Relaxed structures: RbPS3

In RbPS3, one P atom in 8 was replaced by As, Sn or Sb. All runs used one cell of 40 atoms, in which the atoms and the lattice relaxed.

RbPS3 (Immm), relaxed in r2SCAN:
{"group": "Immm", "cell": {"a": 7.028, "b": 8.631, "c": 9.34}, "sites": [["P", "4i", 0, 0, 0.3415], ["Rb", "4g", 0, 0.2597, 0], ["S", "4h", 0, 0.1808, 0.5], ["S", "8m", 0.241, 0, 0.2333]]}

As substituting for P in RbPS3 (Immm), 1 in 8, relaxed in r2SCAN:
{"group": "Fmm2", "cell": {"a": 14.084, "b": 17.272, "c": 18.749}, "sites": [["As", "4a", 0, 0, 0.8314], ["P", "4a", 0, 0, 0.1715], ["P", "4a", 0, 0, 0.3295], ["P", "4a", 0, 0, 0.6686], ["P", "8b", 0.25, 0.25, 0.0788], ["P", "8b", 0.25, 0.25, 0.4208], ["Rb", "8c", 0, 0.1296, 0.4993], ["Rb", "8c", 0, 0.1301, 0.0023], ["Rb", "16e", 0.2495, 0.1208, 0.2498], ["S", "8c", 0, 0.0904, 0.2504], ["S", "8c", 0, 0.0929, 0.7454], ["S", "8d", 0.1203, 0, 0.3833], ["S", "8d", 0.1203, 0, 0.1176], ["S", "8d", 0.1204, 0, 0.6147], ["S", "8d", 0.1281, 0, 0.8878], ["S", "16e", 0.1297, 0.2498, 0.8669], ["S", "16e", 0.1298, 0.2498, 0.1329], ["S", "16e", 0.2498, 0.1597, 0.4999]]}

As substituting for P in RbPS3 (Immm), 1 in 8, relaxed in PBEsol:
{"group": "Fmm2", "cell": {"a": 13.859, "b": 16.934, "c": 18.534}, "sites": [["As", "4a", 0, 0, 0.8319], ["P", "4a", 0, 0, 0.1712], ["P", "4a", 0, 0, 0.3301], ["P", "4a", 0, 0, 0.668], ["P", "8b", 0.25, 0.25, 0.0793], ["P", "8b", 0.25, 0.25, 0.4203], ["Rb", "8c", 0, 0.1298, 0.4994], ["Rb", "8c", 0, 0.1301, 0.0025], ["Rb", "16e", 0.2496, 0.1207, 0.2498], ["S", "8c", 0, 0.0926, 0.2506], ["S", "8c", 0, 0.0953, 0.7451], ["S", "8d", 0.1227, 0, 0.3847], ["S", "8d", 0.1227, 0, 0.1165], ["S", "8d", 0.1228, 0, 0.6133], ["S", "8d", 0.1308, 0, 0.8892], ["S", "16e", 0.1273, 0.2499, 0.8655], ["S", "16e", 0.1274, 0.25, 0.6342], ["S", "16e", 0.2499, 0.1575, 0.4998]]}

Sn substituting for P in RbPS3 (Immm), 1 in 8, spin-polarized, relaxed in r2SCAN:
{"group": "Fmm2", "cell": {"a": 13.984, "b": 17.519, "c": 18.806}, "sites": [["P", "4a", 0, 0, 0.1733], ["P", "4a", 0, 0, 0.3306], ["P", "4a", 0, 0, 0.6649], ["P", "8b", 0.25, 0.25, 0.0782], ["P", "8b", 0.25, 0.25, 0.4209], ["Rb", "8c", 0, 0.1291, 0.0036], ["Rb", "8c", 0, 0.1321, 0.501], ["Rb", "16e", 0.2467, 0.1215, 0.7501], ["S", "8c", 0, 0.089, 0.2522], ["S", "8c", 0, 0.0948, 0.7351], ["S", "8d", 0.1202, 0, 0.3857], ["S", "8d", 0.1202, 0, 0.608], ["S", "8d", 0.1209, 0, 0.1194], ["S", "8d", 0.1421, 0, 0.8965], ["S", "16e", 0.129, 0.2493, 0.3668], ["S", "16e", 0.1294, 0.2489, 0.1326], ["S", "16e", 0.2499, 0.161, 0.4996], ["Sn", "4a", 0, 0, 0.833]]}

Sn substituting for P in RbPS3 (Immm), 1 in 8, spin-polarized, relaxed in PBEsol:
{"group": "Fmm2", "cell": {"a": 13.715, "b": 17.224, "c": 18.553}, "sites": [["P", "4a", 0, 0, 0.1732], ["P", "4a", 0, 0, 0.3319], ["P", "4a", 0, 0, 0.6642], ["P", "8b", 0.25, 0.25, 0.0783], ["P", "8b", 0.25, 0.25, 0.4198], ["Rb", "8c", 0, 0.1294, 0.0042], ["Rb", "8c", 0, 0.1326, 0.5014], ["Rb", "16e", 0.2466, 0.1219, 0.7496], ["S", "8c", 0, 0.0909, 0.2529], ["S", "8c", 0, 0.0967, 0.7353], ["S", "8d", 0.1229, 0, 0.3883], ["S", "8d", 0.123, 0, 0.6065], ["S", "8d", 0.1238, 0, 0.1183], ["S", "8d", 0.1456, 0, 0.8986], ["S", "16e", 0.1262, 0.249, 0.3649], ["S", "16e", 0.1266, 0.2491, 0.1338], ["S", "16e", 0.2496, 0.159, 0.9992], ["Sn", "4a", 0, 0, 0.8341]]}

Sb substituting for P in RbPS3 (Immm), 1 in 8, relaxed in r2SCAN:
{"group": "Fmm2", "cell": {"a": 14.152, "b": 17.28, "c": 18.887}, "sites": [["P", "4a", 0, 0, 0.1727], ["P", "4a", 0, 0, 0.3294], ["P", "4a", 0, 0, 0.6653], ["P", "8b", 0.25, 0.25, 0.0782], ["P", "8b", 0.25, 0.25, 0.4213], ["Rb", "8c", 0, 0.1297, 0.498], ["Rb", "8c", 0, 0.1311, 0.0066], ["Rb", "16e", 0.2484, 0.1215, 0.2496], ["S", "8c", 0, 0.0904, 0.2508], ["S", "8c", 0, 0.0959, 0.739], ["S", "8d", 0.1198, 0, 0.3825], ["S", "8d", 0.1198, 0, 0.1192], ["S", "8d", 0.12, 0, 0.6121], ["S", "8d", 0.1382, 0, 0.8937], ["S", "16e", 0.1303, 0.2495, 0.8676], ["S", "16e", 0.1305, 0.2498, 0.1321], ["S", "16e", 0.2497, 0.1598, 0.4998], ["Sb", "4a", 0, 0, 0.8334]]}

Sb substituting for P in RbPS3 (Immm), 1 in 8, relaxed in PBEsol:
{"group": "Fmm2", "cell": {"a": 13.919, "b": 16.963, "c": 18.671}, "sites": [["P", "4a", 0, 0, 0.1724], ["P", "4a", 0, 0, 0.3301], ["P", "4a", 0, 0, 0.6647], ["P", "8b", 0.25, 0.25, 0.0785], ["P", "8b", 0.25, 0.25, 0.4206], ["Rb", "8c", 0, 0.1295, 0.4979], ["Rb", "8c", 0, 0.131, 0.007], ["Rb", "16e", 0.2485, 0.1217, 0.2496], ["S", "8c", 0, 0.0925, 0.2511], ["S", "8c", 0, 0.0981, 0.7387], ["S", "8d", 0.1222, 0, 0.1181], ["S", "8d", 0.1223, 0, 0.3839], ["S", "8d", 0.1224, 0, 0.6107], ["S", "8d", 0.1412, 0, 0.8952], ["S", "16e", 0.1278, 0.2497, 0.8662], ["S", "16e", 0.1281, 0.2499, 0.6333], ["S", "16e", 0.25, 0.1577, 0.4997], ["Sb", "4a", 0, 0, 0.8341]]}
